Relaxed structures: Zn4S2SeTe

In Zn4S2SeTe, one Te atom in 8 (site 1 of 2) was replaced by Br or I. All runs used one cell of 64 atoms, in which the atoms and the lattice relaxed.

Zn4S2SeTe (P3m1), relaxed in r2SCAN+SOC:
{"group": "P3m1", "cell": {"a": 3.987, "c": 26.185}, "sites": [["S", "1a", 0, 0, 0.4124], ["S", "1a", 0, 0, 0.6542], ["S", "1b", "1/3", "2/3", 0.0286], ["S", "1b", "1/3", "2/3", 0.7703], ["Se", "1b", "1/3", "2/3", 0.292], ["Se", "1b", "1/3", "2/3", 0.5339], ["Te", "1a", 0, 0, 0.1595], ["Te", "1a", 0, 0, 0.9012], ["Zn", "1a", 0, 0, 0.0022], ["Zn", "1a", 0, 0, 0.2601], ["Zn", "1a", 0, 0, 0.5017], ["Zn", "1a", 0, 0, 0.7438], ["Zn", "1b", "1/3", "2/3", 0.1172], ["Zn", "1b", "1/3", "2/3", 0.3861], ["Zn", "1b", "1/3", "2/3", 0.6279], ["Zn", "1b", "1/3", "2/3", 0.859]]}

Br substituting for Te (site 1 of 2) in Zn4S2SeTe (P3m1), 1 in 8, relaxed in r2SCAN:
{"group": "P3m1", "cell": {"a": 7.981, "c": 26.215}, "sites": [["Br", "1a", 0, 0, 0.8979], ["S", "1a", 0, 0, 0.4122], ["S", "1a", 0, 0, 0.6538], ["S", "1c", "2/3", "1/3", 0.0289], ["S", "1c", "2/3", "1/3", 0.7689], ["S", "3d", 0.0003, 0.5002, 0.6538], ["S", "3d", 0.1662, 0.3324, 0.7703], ["S", "3d", 0.1676, 0.3352, 0.028], ["S", "3d", 0.5, 0, 0.4122], ["Se", "1c", "2/3", "1/3", 0.292], ["Se", "1c", "2/3", "1/3", 0.5337], ["Se", "3d", 0.1665, 0.3331, 0.2919], ["Se", "3d", 0.1667, 0.3333, 0.5336], ["Te", "1a", 0, 0, 0.1588], ["Te", "3d", 0.5001, 0.0002, 0.1596], ["Te", "3d", 0.5019, 0.0039, 0.9016], ["Zn", "1a", 0, 0, 0.0142], ["Zn", "1a", 0, 0, 0.2604], ["Zn", "1a", 0, 0, 0.5015], ["Zn", "1a", 0, 0, 0.7428], ["Zn", "1c", "2/3", "1/3", 0.1178], ["Zn", "1c", "2/3", "1/3", 0.3866], ["Zn", "1c", "2/3", "1/3", 0.6277], ["Zn", "1c", "2/3", "1/3", 0.8562], ["Zn", "3d", 0.0001, 0.5, 0.7428], ["Zn", "3d", 0.0001, 0.5, 0.2608], ["Zn", "3d", 0.1666, 0.3332, 0.3866], ["Zn", "3d", 0.1667, 0.3334, 0.6275], ["Zn", "3d", 0.1675, 0.335, 0.1176], ["Zn", "3d", 0.1717, 0.3434, 0.8576], ["Zn", "3d", 0.5, 0.0001, 0.5015], ["Zn", "3d", 0.5011, 0.0021, 0.0034]]}

Br substituting for Te (site 1 of 2) in Zn4S2SeTe (P3m1), 1 in 8, relaxed in PBEsol:
{"group": "P3m1", "cell": {"a": 7.925, "c": 26.039}, "sites": [["Br", "1a", 0, 0, 0.8989], ["S", "1a", 0, 0, 0.4121], ["S", "1a", 0, 0, 0.6538], ["S", "1c", "2/3", "1/3", 0.0288], ["S", "1c", "2/3", "1/3", 0.7686], ["S", "3d", 0.0004, 0.5002, 0.6538], ["S", "3d", 0.1661, 0.3322, 0.7703], ["S", "3d", 0.1676, 0.3353, 0.0277], ["S", "3d", 0.5, 0.0001, 0.4121], ["Se", "1c", "2/3", "1/3", 0.292], ["Se", "1c", "2/3", "1/3", 0.5339], ["Se", "3d", 0.1665, 0.3331, 0.2919], ["Se", "3d", 0.1667, 0.3333, 0.5338], ["Te", "1a", 0, 0, 0.1589], ["Te", "3d", 0.0001, 0.5, 0.1596], ["Te", "3d", 0.5022, 0.0045, 0.9018], ["Zn", "1a", 0, 0, 0.0127], ["Zn", "1a", 0, 0, 0.2602], ["Zn", "1a", 0, 0, 0.5015], ["Zn", "1a", 0, 0, 0.743], ["Zn", "1c", "2/3", "1/3", 0.1177], ["Zn", "1c", "2/3", "1/3", 0.3866], ["Zn", "1c", "2/3", "1/3", 0.628], ["Zn", "1c", "2/3", "1/3", 0.8559], ["Zn", "3d", 0.0002, 0.5001, 0.2606], ["Zn", "3d", 0.0004, 0.5002, 0.7431], ["Zn", "3d", 0.1666, 0.3332, 0.3867], ["Zn", "3d", 0.1667, 0.3335, 0.6278], ["Zn", "3d", 0.1673, 0.3347, 0.1171], ["Zn", "3d", 0.1712, 0.3424, 0.8578], ["Zn", "3d", 0.5001, 0.0002, 0.5015], ["Zn", "3d", 0.5012, 0.0023, 0.0035]]}

Br substituting for Te (site 1 of 2) in Zn4S2SeTe (P3m1), 1 in 8, relaxed in r2SCAN+SOC:
{"group": "P3m1", "cell": {"a": 7.98, "c": 26.218}, "sites": [["Br", "1a", 0, 0, 0.8979], ["S", "1a", 0, 0, 0.4122], ["S", "1a", 0, 0, 0.6538], ["S", "1c", "2/3", "1/3", 0.0289], ["S", "1c", "2/3", "1/3", 0.7689], ["S", "3d", 0.0003, 0.5002, 0.6538], ["S", "3d", 0.1662, 0.3324, 0.7703], ["S", "3d", 0.1676, 0.3352, 0.028], ["S", "3d", 0.5, 0, 0.4122], ["Se", "1c", "2/3", "1/3", 0.292], ["Se", "1c", "2/3", "1/3", 0.5337], ["Se", "3d", 0.1665, 0.3331, 0.2919], ["Se", "3d", 0.1667, 0.3333, 0.5336], ["Te", "1a", 0, 0, 0.1588], ["Te", "3d", 0.5001, 0.0002, 0.1596], ["Te", "3d", 0.5019, 0.0039, 0.9016], ["Zn", "1a", 0, 0, 0.0141], ["Zn", "1a", 0, 0, 0.2604], ["Zn", "1a", 0, 0, 0.5015], ["Zn", "1a", 0, 0, 0.7428], ["Zn", "1c", "2/3", "1/3", 0.1178], ["Zn", "1c", "2/3", "1/3", 0.3866], ["Zn", "1c", "2/3", "1/3", 0.6277], ["Zn", "1c", "2/3", "1/3", 0.8561], ["Zn", "3d", 0.0001, 0.5, 0.7428], ["Zn", "3d", 0.0001, 0.5, 0.2608], ["Zn", "3d", 0.1666, 0.3332, 0.3866], ["Zn", "3d", 0.1667, 0.3334, 0.6275], ["Zn", "3d", 0.1675, 0.335, 0.1175], ["Zn", "3d", 0.1717, 0.3434, 0.8576], ["Zn", "3d", 0.5, 0.0001, 0.5015], ["Zn", "3d", 0.5011, 0.0021, 0.0034]]}

I substituting for Te (site 1 of 2) in Zn4S2SeTe (P3m1), 1 in 8, relaxed in r2SCAN:
{"group": "P3m1", "cell": {"a": 8.001, "c": 26.247}, "sites": [["I", "1a", 0, 0, 0.901], ["S", "1a", 0, 0, 0.4121], ["S", "1a", 0, 0, 0.6534], ["S", "1c", "2/3", "1/3", 0.029], ["S", "1c", "2/3", "1/3", 0.7685], ["S", "3d", 0.0001, 0.5001, 0.4121], ["S", "3d", 0.0001, 0.5001, 0.653], ["S", "3d", 0.1667, 0.3333, 0.7691], ["S", "3d", 0.1681, 0.3362, 0.0291], ["Se", "1c", "2/3", "1/3", 0.2923], ["Se", "1c", "2/3", "1/3", 0.5332], ["Se", "3d", 0.1665, 0.3331, 0.2921], ["Se", "3d", 0.1666, 0.3332, 0.5332], ["Te", "1a", 0, 0, 0.1592], ["Te", "3d", 0.5005, 0.001, 0.1601], ["Te", "3d", 0.5022, 0.0045, 0.9017], ["Zn", "1a", 0, 0, 0.0177], ["Zn", "1a", 0, 0, 0.2607], ["Zn", "1a", 0, 0, 0.5013], ["Zn", "1a", 0, 0, 0.7423], ["Zn", "1c", "2/3", "1/3", 0.1179], ["Zn", "1c", "2/3", "1/3", 0.3867], ["Zn", "1c", "2/3", "1/3", 0.627], ["Zn", "1c", "2/3", "1/3", 0.8558], ["Zn", "3d", 0.0001, 0.5, 0.5013], ["Zn", "3d", 0.1666, 0.3332, 0.627], ["Zn", "3d", 0.1666, 0.3332, 0.3865], ["Zn", "3d", 0.1679, 0.3358, 0.1186], ["Zn", "3d", 0.1772, 0.3543, 0.8559], ["Zn", "3d", 0.5001, 0.0001, 0.2612], ["Zn", "3d", 0.5004, 0.0007, 0.7418], ["Zn", "3d", 0.5006, 0.0013, 0.0046]]}

I substituting for Te (site 1 of 2) in Zn4S2SeTe (P3m1), 1 in 8, relaxed in PBEsol:
{"group": "P3m1", "cell": {"a": 7.943, "c": 26.076}, "sites": [["I", "1a", 0, 0, 0.9015], ["S", "1a", 0, 0, 0.412], ["S", "1a", 0, 0, 0.6534], ["S", "1c", "2/3", "1/3", 0.0289], ["S", "1c", "2/3", "1/3", 0.7683], ["S", "3d", 0.0001, 0.5001, 0.412], ["S", "3d", 0.0002, 0.5001, 0.653], ["S", "3d", 0.1666, 0.3332, 0.7691], ["S", "3d", 0.1682, 0.3364, 0.0288], ["Se", "1c", "2/3", "1/3", 0.2923], ["Se", "1c", "2/3", "1/3", 0.5333], ["Se", "3d", 0.1665, 0.333, 0.2921], ["Se", "3d", 0.1666, 0.3333, 0.5334], ["Te", "1a", 0, 0, 0.1592], ["Te", "3d", 0.5004, 0.0007, 0.1602], ["Te", "3d", 0.5025, 0.005, 0.902], ["Zn", "1a", 0, 0, 0.0164], ["Zn", "1a", 0, 0, 0.2605], ["Zn", "1a", 0, 0, 0.5012], ["Zn", "1a", 0, 0, 0.7425], ["Zn", "1c", "2/3", "1/3", 0.1179], ["Zn", "1c", "2/3", "1/3", 0.3868], ["Zn", "1c", "2/3", "1/3", 0.6272], ["Zn", "1c", "2/3", "1/3", 0.8556], ["Zn", "3d", 0.0001, 0.5, 0.5013], ["Zn", "3d", 0.1666, 0.3332, 0.3867], ["Zn", "3d", 0.1666, 0.3332, 0.6272], ["Zn", "3d", 0.1678, 0.3356, 0.1182], ["Zn", "3d", 0.1768, 0.3536, 0.856], ["Zn", "3d", 0.5, 0, 0.2611], ["Zn", "3d", 0.5003, 0.0005, 0.742], ["Zn", "3d", 0.5007, 0.0014, 0.0047]]}

I substituting for Te (site 1 of 2) in Zn4S2SeTe (P3m1), 1 in 8, relaxed in r2SCAN+SOC:
{"group": "P3m1", "cell": {"a": 8.001, "c": 26.252}, "sites": [["I", "1a", 0, 0, 0.9011], ["S", "1a", 0, 0, 0.4121], ["S", "1a", 0, 0, 0.6534], ["S", "1c", "2/3", "1/3", 0.029], ["S", "1c", "2/3", "1/3", 0.7684], ["S", "3d", 0.0001, 0.5001, 0.4121], ["S", "3d", 0.0001, 0.5001, 0.653], ["S", "3d", 0.1667, 0.3333, 0.7691], ["S", "3d", 0.1681, 0.3362, 0.0291], ["Se", "1c", "2/3", "1/3", 0.2923], ["Se", "1c", "2/3", "1/3", 0.5332], ["Se", "3d", 0.1665, 0.3331, 0.2921], ["Se", "3d", 0.1666, 0.3332, 0.5332], ["Te", "1a", 0, 0, 0.1593], ["Te", "3d", 0.5005, 0.0009, 0.1602], ["Te", "3d", 0.5023, 0.0045, 0.9017], ["Zn", "1a", 0, 0, 0.0177], ["Zn", "1a", 0, 0, 0.2607], ["Zn", "1a", 0, 0, 0.5013], ["Zn", "1a", 0, 0, 0.7423], ["Zn", "1c", "2/3", "1/3", 0.118], ["Zn", "1c", "2/3", "1/3", 0.3867], ["Zn", "1c", "2/3", "1/3", 0.627], ["Zn", "1c", "2/3", "1/3", 0.8557], ["Zn", "3d", 0.0001, 0.5, 0.5013], ["Zn", "3d", 0.1666, 0.3332, 0.627], ["Zn", "3d", 0.1666, 0.3332, 0.3866], ["Zn", "3d", 0.1679, 0.3358, 0.1185], ["Zn", "3d", 0.1772, 0.3544, 0.8559], ["Zn", "3d", 0.5001, 0.0001, 0.2612], ["Zn", "3d", 0.5004, 0.0007, 0.7418], ["Zn", "3d", 0.5006, 0.0013, 0.0046]]}
